Computed properties of CoAgCu2 (P6/mmm)

The starting structure is that of NiIn (P6/mmm), with Ni replaced by equal parts of Co and Ag and In replaced by Cu in one ordered arrangement.

Method
The geometry is from PBE (VASP, 500 eV cutoff) under symmetry constraints. Values from the machine-learned potential MACE-MPA-0 and r2SCAN (VASP) follow a separate relaxation.

Computing times, on virtual CPUs of a shared server
Method | k-points | One run
PBE (VASP) | 7×7×4 | 1.7 min on 16 CPUs
r2SCAN (VASP) | 7×7×4 | 6.8 min on 16 CPUs
MACE-MPA-0 | n/a | under 1 s on 1 CPU
One run is the wall time to compute the 12-atom cell from scratch, at fixed geometry with those k-points, plus any analysis of its bands, orbitals and charges, which differs between methods.

A machine-learned potential finds that this structure, once disturbed, distorts and gains at least 312 meV per atom. The density of states is a broadened average over interpolated bands, and can be 20% or more from the value at the Fermi level itself. The spins were started parallel, and another order may lie lower.

Structure
The crystal is hexagonal, P6/mmm (No. 191), with a = 5.192 Å, c = 8.380 Å. Its sites are Co 3f (0, 1/2, 0); Cu 4h (1/3, 2/3, 0.234), 1a (0, 0, 0), 1b (0, 0, 1/2); Ag 3g (0, 1/2, 1/2).

Properties
Formation energy (eV/atom): PBE gives 0.541, MACE-MPA-0 gives 0.543
Spin moment per atom (μB): PBE gives 0.43, r2SCAN gives 0.50
Volume per atom (Å³): PBE gives 16.30, MACE-MPA-0 gives 16.63, r2SCAN gives 15.94
Bulk modulus (GPa): MACE-MPA-0 gives 88
Density of states within 0.4 eV of E_F (states/eV per atom): PBE gives 0.81, r2SCAN gives 0.54

It has no band gap in PBE, and the states at the Fermi level are mainly Co d.

Stability
At 0 K, MACE-MPA-0 finds it unstable, with imaginary vibration at the zone centre (down to 71i cm⁻¹). In PBE it is unstable against its elements.